Relaxed structures: SrPtZn

The outermost plane of Sr on both faces of a (10-10) film of SrPtZn was replaced by Ca, Ba or La. The film has 18 atoms in its cell. They relaxed, at the in-plane lattice that an earlier step gave it.

A (10-10) film of SrPtZn, about 12 Å thick (on the ordered crystal's own axes), relaxed in PBEsol:
18
Lattice="7.2287 0 0 0 4.2101 0 0 0 24.4886" pbc="T T F"
Sr 5.219 0 6.481
Pt 7.2 2.105 7.215
Zn 2.621 2.105 7.845
Zn 5.302 2.105 9.031
Sr 0.59 0 9.12
Pt 3.652 0 9.052
Zn 2.77 2.105 10.623
Pt 0.045 2.105 11.259
Sr 5.131 0 11.675
Sr 1.517 0 12.814
Pt 3.659 2.105 13.23
Zn 6.384 2.105 13.866
Pt 0.037 0 15.437
Sr 4.204 0 15.369
Zn 1.687 2.105 15.458
Zn 6.235 2.105 16.643
Pt 3.586 2.105 17.273
Sr 1.605 0 18.007

A (10-10) film of SrPtZn, about 12 Å thick (on the ordered crystal's own axes), relaxed in r2SCAN:
18
Lattice="7.2287 0 0 0 4.2101 0 0 0 24.4886" pbc="T T F"
Sr 5.199 0 6.271
Pt 7.181 2.105 7.095
Zn 2.572 2.105 7.696
Zn 5.168 2.105 8.744
Pt 3.633 0 8.93
Sr 0.545 0 9.066
Zn 2.789 2.105 10.552
Pt 0.227 2.105 11.352
Sr 5.215 0 11.569
Sr 1.601 0 12.92
Pt 3.841 2.105 13.137
Zn 6.403 2.105 13.937
Sr 4.159 0 15.423
Pt 0.019 0 15.558
Zn 1.554 2.105 15.745
Zn 6.186 2.105 16.793
Pt 3.567 2.105 17.394
Sr 1.585 0 18.218

A (10-10) film of SrPtZn, about 12 Å thick (on the ordered crystal's own axes), with Ca for the outermost Sr, relaxed in PBEsol:
18
Lattice="7.2287 0 0 0 4.2101 0 0 0 24.5261" pbc="T T F"
Ca 5.281 0 6.689
Pt 7.154 2.105 7.234
Zn 2.616 2.105 7.853
Zn 5.284 2.105 9.048
Sr 0.595 0 9.146
Pt 3.648 0 9.05
Zn 2.767 2.105 10.64
Pt 0.052 2.105 11.282
Sr 5.13 0 11.684
Sr 1.516 0 12.842
Pt 3.667 2.105 13.244
Zn 6.382 2.105 13.886
Sr 4.21 0 15.38
Pt 0.034 0 15.476
Zn 1.669 2.105 15.478
Zn 6.231 2.105 16.673
Pt 3.54 2.105 17.292
Ca 1.667 0 17.837

A (10-10) film of SrPtZn, about 12 Å thick (on the ordered crystal's own axes), with Ca for the outermost Sr, relaxed in r2SCAN:
18
Lattice="7.2287 0 0 0 4.2101 0 0 0 24.5261" pbc="T T F"
Ca 5.266 0 6.495
Pt 7.141 2.105 7.111
Zn 2.56 2.105 7.703
Zn 5.151 2.105 8.765
Pt 3.629 0 8.926
Sr 0.551 0 9.093
Zn 2.79 2.105 10.567
Pt 0.23 2.105 11.374
Sr 5.212 0 11.58
Sr 1.598 0 12.946
Pt 3.844 2.105 13.152
Zn 6.404 2.105 13.959
Sr 4.165 0 15.433
Pt 0.015 0 15.6
Zn 1.536 2.105 15.761
Zn 6.174 2.105 16.823
Pt 3.527 2.105 17.416
Ca 1.652 0 18.031

A (10-10) film of SrPtZn, about 12 Å thick (on the ordered crystal's own axes), with Ba for the outermost Sr, relaxed in PBEsol:
18
Lattice="7.2287 0 0 0 4.2101 0 0 0 24.5261" pbc="T T F"
Ba 5.22 0 6.34
Pt 7.211 2.105 7.221
Zn 2.621 2.105 7.867
Pt 3.673 0 9.048
Sr 0.594 0 9.137
Zn 5.316 2.105 9.072
Zn 2.758 2.105 10.641
Pt 0.022 2.105 11.259
Sr 5.113 0 11.698
Sr 1.498 0 12.828
Pt 3.637 2.105 13.267
Zn 6.372 2.105 13.885
Sr 4.209 0 15.389
Pt 0.059 0 15.478
Zn 1.702 2.105 15.454
Zn 6.236 2.105 16.659
Pt 3.597 2.105 17.305
Ba 1.606 0 18.186

A (10-10) film of SrPtZn, about 12 Å thick (on the ordered crystal's own axes), with Ba for the outermost Sr, relaxed in r2SCAN:
18
Lattice="7.2287 0 0 0 4.2101 0 0 0 24.5261" pbc="T T F"
Ba 5.213 0 6.107
Pt 7.194 2.105 7.099
Zn 2.57 2.105 7.725
Zn 5.177 2.105 8.774
Pt 3.647 0 8.926
Sr 0.546 0 9.085
Zn 2.775 2.105 10.572
Pt 0.209 2.105 11.355
Sr 5.197 0 11.588
Sr 1.583 0 12.938
Pt 3.823 2.105 13.171
Zn 6.389 2.105 13.954
Sr 4.16 0 15.441
Pt 0.033 0 15.601
Zn 1.563 2.105 15.752
Zn 6.185 2.105 16.801
Pt 3.58 2.105 17.427
Ba 1.599 0 18.419

A (10-10) film of SrPtZn, about 12 Å thick (on the ordered crystal's own axes), with La for the outermost Sr, relaxed in PBEsol:
18
Lattice="7.2287 0 0 0 4.2101 0 0 0 24.5261" pbc="T T F"
La 5.008 0 6.613
Pt 6.808 2.105 7.045
Zn 2.876 2.105 7.911
Sr 0.661 0 8.984
Pt 3.733 0 9.154
Zn 5.393 2.105 9.234
Zn 2.768 2.105 10.654
Pt 0.088 2.105 11.138
Sr 5.195 0 11.766
Sr 1.581 0 12.76
Pt 3.702 2.105 13.388
Zn 6.382 2.105 13.872
Zn 1.778 2.105 15.292
Pt 0.118 0 15.372
Sr 4.275 0 15.542
Zn 6.49 2.105 16.615
Pt 3.194 2.105 17.481
La 1.394 0 17.913

A (10-10) film of SrPtZn, about 12 Å thick (on the ordered crystal's own axes), with La for the outermost Sr, relaxed in r2SCAN:
18
Lattice="7.2287 0 0 0 4.2101 0 0 0 24.5261" pbc="T T F"
La 4.926 0 6.458
Pt 6.743 2.105 6.865
Zn 2.939 2.105 7.839
Sr 0.66 0 8.83
Pt 3.765 0 9.103
Zn 5.412 2.105 9.15
Zn 2.738 2.105 10.528
Pt 0.132 2.105 10.999
Sr 5.213 0 11.767
Sr 1.599 0 12.759
Pt 3.746 2.105 13.527
Zn 6.352 2.105 13.998
Pt 0.151 0 15.423
Zn 1.798 2.105 15.376
Sr 4.275 0 15.696
Zn 6.554 2.105 16.687
Pt 3.129 2.105 17.661
La 1.311 0 18.068
